Relaxed structures: ZrO2

In ZrO2, one Zr atom in 8 was replaced by Ti or Nb. All runs used one cell of 24 atoms, in which the atoms and the lattice relaxed.

Ti substituting for Zr in ZrO2 (P42/nmc), 1 in 8, relaxed in PBE (VASP):
{"group": "F-43m", "cell": {"a": 10.267}, "sites": [["O", "16e", 0.1061, 0.1061, 0.8939], ["O", "16e", 0.1128, 0.1128, 0.3872], ["O", "16e", 0.1432, 0.1432, 0.6432], ["O", "16e", 0.1446, 0.1446, 0.1446], ["Ti", "4a", 0, 0, 0], ["Zr", "4b", 0, 0, 0.5], ["Zr", "24g", 0.0023, 0.25, 0.25]]}

Nb substituting for Zr in ZrO2 (P42/nmc), 1 in 8, spin-polarized, relaxed in PBE (VASP):
{"group": "I-4m2", "cell": {"a": 7.237, "c": 10.505}, "sites": [["Nb", "2a", 0, 0, 0], ["O", "8i", 0, 0.2404, 0.9046], ["O", "8i", 0, 0.244, 0.4013], ["O", "8i", 0, 0.2625, 0.6524], ["O", "8i", 0, 0.2626, 0.1518], ["Zr", "2b", 0, 0, 0.5], ["Zr", "4f", 0, 0.5, 0.0011], ["Zr", "8h", 0.2491, 0.2509, 0.25]]}
